Relaxed structures: WMoSe3Te

In WMoSe3Te, every Mo atom was replaced by Ti or Zr. Each began in the structure of WMoSe3Te, and the atoms and the lattice relaxed within its symmetry.

WMoSe3Te (P-3m1), relaxed in r2SCAN+rVV10 (VASP):
{"group": "P-3m1", "cell": {"a": 3.366, "c": 26.828}, "sites": [["Mo", "2d", "1/3", "2/3", 0.8789], ["Se", "2d", "1/3", "2/3", 0.06], ["Se", "2d", "1/3", "2/3", 0.1823], ["Se", "2d", "1/3", "2/3", 0.6978], ["Te", "2d", "1/3", "2/3", 0.5667], ["W", "2d", "1/3", "2/3", 0.3631]]}

WTiSe3Te (P-3m1), relaxed in rev-vdW-DF2 (VASP):
{"group": "P-3m1", "cell": {"a": 3.445, "c": 26.166}, "sites": [["Se", "2d", "1/3", "2/3", 0.0591], ["Se", "2d", "1/3", "2/3", 0.1831], ["Se", "2d", "1/3", "2/3", 0.6993], ["Te", "2d", "1/3", "2/3", 0.5659], ["Ti", "2d", "1/3", "2/3", 0.8791], ["W", "2d", "1/3", "2/3", 0.3626]]}

WZrSe3Te (P-3m1), relaxed in rev-vdW-DF2 (VASP):
{"group": "P-3m1", "cell": {"a": 3.548, "c": 26.424}, "sites": [["Se", "2d", "1/3", "2/3", 0.0586], ["Se", "2d", "1/3", "2/3", 0.1896], ["Se", "2d", "1/3", "2/3", 0.6942], ["Te", "2d", "1/3", "2/3", 0.565], ["W", "2d", "1/3", "2/3", 0.3657], ["Zr", "2d", "1/3", "2/3", 0.8761]]}

WZrSe3Te (P-3m1), held on the lattice of WMoSe3Te, relaxed in r2SCAN+rVV10 (VASP):
{"group": "P-3m1", "cell": {"a": 3.366, "c": 26.829}, "sites": [["Se", "2d", "1/3", "2/3", 0.0578], ["Se", "2d", "1/3", "2/3", 0.1899], ["Se", "2d", "1/3", "2/3", 0.6952], ["Te", "2d", "1/3", "2/3", 0.5644], ["W", "2d", "1/3", "2/3", 0.3655], ["Zr", "2d", "1/3", "2/3", 0.8762]]}

WZrSe3Te (P-3m1), held on the lattice of WMoSe3Te, relaxed in rev-vdW-DF2 (VASP):
{"group": "P-3m1", "cell": {"a": 3.361, "c": 26.642}, "sites": [["Se", "2d", "1/3", "2/3", 0.0562], ["Se", "2d", "1/3", "2/3", 0.1911], ["Se", "2d", "1/3", "2/3", 0.6962], ["Te", "2d", "1/3", "2/3", 0.5629], ["W", "2d", "1/3", "2/3", 0.3656], ["Zr", "2d", "1/3", "2/3", 0.8765]]}
